Crystal record: CaZnBr2 (R-3m)

This crystal was built from CaHgBr2 (C2/m) by replacing Hg by Zn.

Our DFT code relaxed the cell in r2SCAN, with our DFT code's soft PAW datasets, plane waves to 500 eV, Gaussian smearing of 0.02 eV. That geometry also served for G0W0@HSE06 (VASP). A copy was also relaxed with PBEsol (our DFT code).

Computing times, on virtual CPUs of a shared AMD EPYC server
Method | k-points | One run
r2SCAN (our DFT code) | 7×7×7 | 27 s on 1 CPU
PBEsol (our DFT code) | 7×7×7 | 19 s on 1 CPU
r2SCAN+rVV10+SOC (our DFT code) | 7×7×7 | 39 s on 1 CPU
HSE06 (VASP) | 4×4×4 | not given
HISS (our DFT code) | 4×4×4 | 31 s on 1 CPU
G0W0@HSE06 (VASP) | 3×3×3 | not given
evGW0@r2SCAN (VASP) | 3×3×3 | not given
G0W0+BSE (VASP) | 9×9×9 | not given
One run is the wall time to compute the 4-atom cell from scratch, at fixed geometry with those k-points, plus any analysis of its bands, orbitals and charges, which differs between methods. The time of a method with +BSE in its name includes its semilocal bands and screening, but not the run whose gap it borrows.

A machine-learned potential finds that this structure, once disturbed, distorts and gains at least 27 meV per atom. The G0W0@HSE06 k-mesh misses a band edge, which was reached by a step of 0.14 eV along the r2SCAN bands. The formation energy's elemental references include the Br2 molecule.

data_CaZnBr2
_symmetry_space_group_name_H-M 'R-3m'
_symmetry_Int_Tables_number 166
_cell_length_a 4.211
_cell_length_b 4.211
_cell_length_c 29.162
_cell_angle_alpha 90
_cell_angle_beta 90
_cell_angle_gamma 120
loop_
_atom_site_label
_atom_site_fract_x
_atom_site_fract_y
_atom_site_fract_z
Ca1 0 0 0
Br1 0 0 0.2792
Zn1 0 0 0.5

Band gap (eV): r2SCAN gives 2.80, G0W0@HSE06 gives 4.51, PBEsol gives 2.34
Formation energy (eV/atom): r2SCAN gives −1.488, PBEsol gives −1.300
Volume per atom (Å³): r2SCAN gives 37.32, PBEsol gives 34.34
Bulk modulus (GPa): PBEsol gives 8

In r2SCAN the gap is indirect; the valence edge is mainly Zn s. The self-consistent evGW0@r2SCAN in the program VASP gives a band gap of 4.79 eV. The machine-learned potential PET-OMat-S disagrees on the volume per atom, giving 40.47 Å³. Local-orbital LDA in the program CP2K disagrees on the volume per atom, giving 31.32 Å³. N12 in the program VASP has no result, as its relaxation didn't settle in 14 steps. Excitons were added by the Bethe-Salpeter equation (G0W0+BSE, in VASP), on r2SCAN bands moved rigidly to the gap of G0W0@HSE06. In tests, such excitons' binding energies lay 10 to 90% above those of published calculations. The ions are held still. In a polar crystal their screening weakens the real binding, at times severalfold if it is well under 1 eV. The equation's k-mesh and limited bands can put its refractive index 5% off, or 10% near the absorption edge. Too narrow a borrowed gap puts the excitons too low by as much, and an index too high. In G0W0+BSE, the lowest direct exciton's binding energy is 0.94 eV, the lowest bright exciton's energy is 3.85 eV and the mean refractive index at 589 nm is 1.94. The binding energy counts from the smallest direct gap, and that exciton is bright.

At 0 K, r2SCAN finds a vibration that is very soft or unstable, though local-orbital LDA in the program CP2K finds no imaginary vibration at the zone centre.